Relaxed structures: RuCo4Cu9

The amount of Ag in RuCo4Cu9 was varied, by putting it in place of one Cu atom (site 4 of 5) in cells of 42 and 14 atoms. In each cell the atoms and the lattice relaxed.

RuCo4Cu9 (P-6m2), spin-polarized, relaxed in r2SCAN (doubtful):
{"group": "P-6m2", "cell": {"a": 2.518, "c": 29.581}, "sites": [["Co", "2g", 0, 0, 0.429], ["Co", "2h", "1/3", "2/3", 0.2167], ["Cu", "1d", "1/3", "2/3", 0.5], ["Cu", "2g", 0, 0, 0.1459], ["Cu", "2g", 0, 0, 0.2875], ["Cu", "2h", "1/3", "2/3", 0.0754], ["Cu", "2h", "1/3", "2/3", 0.3583], ["Ru", "1a", 0, 0, 0]]}

RuCo4Cu9 (P-6m2), spin-polarized, relaxed in HSE06 (doubtful):
{"group": "P-6m2", "cell": {"a": 2.549, "c": 30.242}, "sites": [["Co", "2g", 0, 0, 0.4283], ["Co", "2h", "1/3", "2/3", 0.2162], ["Cu", "1d", "1/3", "2/3", 0.5], ["Cu", "2g", 0, 0, 0.1447], ["Cu", "2g", 0, 0, 0.2869], ["Cu", "2h", "1/3", "2/3", 0.074], ["Cu", "2h", "1/3", "2/3", 0.3576], ["Ru", "1a", 0, 0, 0]]}

RuCo4Cu9 (P-6m2), spin-polarized, relaxed in HISS (doubtful):
{"group": "P-6m2", "cell": {"a": 2.603, "c": 30.008}, "sites": [["Co", "2g", 0, 0, 0.4296], ["Co", "2h", "1/3", "2/3", 0.2174], ["Cu", "1d", "1/3", "2/3", 0.5], ["Cu", "2g", 0, 0, 0.1442], ["Cu", "2g", 0, 0, 0.2873], ["Cu", "2h", "1/3", "2/3", 0.0737], ["Cu", "2h", "1/3", "2/3", 0.3569], ["Ru", "1a", 0, 0, 0]]}

Ag substituting for Cu (site 4 of 5) in RuCo4Cu9 (P-6m2), 3.7% Ag, spin-polarized, relaxed in PBEsol:
{"group": "P31m", "cell": {"a": 4.352, "c": 29.322}, "sites": [["Ag", "1a", 0, 0, 0.3583], ["Co", "1a", 0, 0, 0.2153], ["Co", "1a", 0, 0, 0.7831], ["Co", "2b", "1/3", "2/3", 0.2149], ["Co", "2b", "1/3", "2/3", 0.7831], ["Co", "3c", 0, 0.6601, 0.4324], ["Co", "3c", 0, 0.6672, 0.5724], ["Cu", "1a", 0, 0, 0.0744], ["Cu", "1a", 0, 0, 0.5019], ["Cu", "1a", 0, 0, 0.6423], ["Cu", "1a", 0, 0, 0.9237], ["Cu", "2b", "1/3", "2/3", 0.0744], ["Cu", "2b", "1/3", "2/3", 0.3595], ["Cu", "2b", "1/3", "2/3", 0.5025], ["Cu", "2b", "1/3", "2/3", 0.6423], ["Cu", "2b", "1/3", "2/3", 0.9237], ["Cu", "3c", 0, 0.6609, 0.2847], ["Cu", "3c", 0, 0.6666, 0.7133], ["Cu", "3c", 0, 0.6667, 0.8529], ["Cu", "3c", 0, 0.667, 0.1452], ["Ru", "3c", 0, 0.6667, 0.9991]]}

Ag substituting for Cu (site 4 of 5) in RuCo4Cu9 (P-6m2), 3.7% Ag, spin-polarized, relaxed in r2SCAN (doubtful):
{"group": "P31m", "cell": {"a": 4.376, "c": 29.715}, "sites": [["Ag", "1a", 0, 0, 0.3574], ["Co", "1a", 0, 0, 0.2145], ["Co", "1a", 0, 0, 0.7839], ["Co", "2b", "1/3", "2/3", 0.214], ["Co", "2b", "1/3", "2/3", 0.7839], ["Co", "3c", 0, 0.6603, 0.432], ["Co", "3c", 0, 0.667, 0.5731], ["Cu", "1a", 0, 0, 0.0737], ["Cu", "1a", 0, 0, 0.5022], ["Cu", "1a", 0, 0, 0.6433], ["Cu", "1a", 0, 0, 0.9242], ["Cu", "2b", "1/3", "2/3", 0.0738], ["Cu", "2b", "1/3", "2/3", 0.3588], ["Cu", "2b", "1/3", "2/3", 0.5027], ["Cu", "2b", "1/3", "2/3", 0.6433], ["Cu", "2b", "1/3", "2/3", 0.9242], ["Cu", "3c", 0, 0.6599, 0.2843], ["Cu", "3c", 0, 0.6666, 0.7136], ["Cu", "3c", 0, 0.6667, 0.8541], ["Cu", "3c", 0, 0.6671, 0.1438], ["Ru", "3c", 0, 0.6667, 0.999]]}

Ag substituting for Cu (site 4 of 5) in RuCo4Cu9 (P-6m2), 11.1% Ag, spin-polarized, relaxed in PBEsol:
14
Lattice="2.5413 0 0 -1.2706 2.2008 0 0 0 29.4055" pbc="T T T"
Cu 0 1.467 2.115
Cu 0 0 4.174
Co 0 1.467 6.205
Cu 0 0 8.224
Ag 0 1.467 10.543
Co 0 0 12.864
Cu 0 1.467 14.892
Co 0 0 16.929
Cu 0 1.467 18.961
Cu 0 0 21.022
Co 0 1.467 23.053
Cu 0 0 25.083
Cu 0 1.467 27.143
Ru 0 0 29.332

Ag substituting for Cu (site 4 of 5) in RuCo4Cu9 (P-6m2), 11.1% Ag, spin-polarized, relaxed in HSE06 (doubtful):
14
Lattice="2.5906 0 0 -1.2953 2.2435 0 0 0 30.5303" pbc="T T T"
Cu 0 1.496 2.137
Cu 0 0 4.254
Co 0 1.496 6.397
Cu 0 0 8.519
Ag 0 1.496 10.914
Co 0 0 13.312
Cu 0 1.496 15.466
Co 0 0 17.617
Cu 0 1.496 19.734
Cu 0 0 21.849
Co 0 1.496 23.974
Cu 0 0 26.119
Cu 0 1.496 28.234
Ru 0 0 30.45

Ag substituting for Cu (site 4 of 5) in RuCo4Cu9 (P-6m2), 11.1% Ag, spin-polarized, relaxed in HISS (doubtful):
14
Lattice="2.6461 0 0 -1.323 2.2916 0 0 0 30.1538" pbc="T T T"
Cu 0 1.528 2.133
Cu 0 0 4.194
Co 0 1.528 6.267
Cu 0 0 8.413
Ag 0 1.528 10.782
Co 0 0 13.195
Cu 0 1.528 15.269
Co 0 0 17.347
Cu 0 1.528 19.511
Cu 0 0 21.575
Co 0 1.528 23.644
Cu 0 0 25.822
Cu 0 1.528 27.906
Ru 0 0 30.095
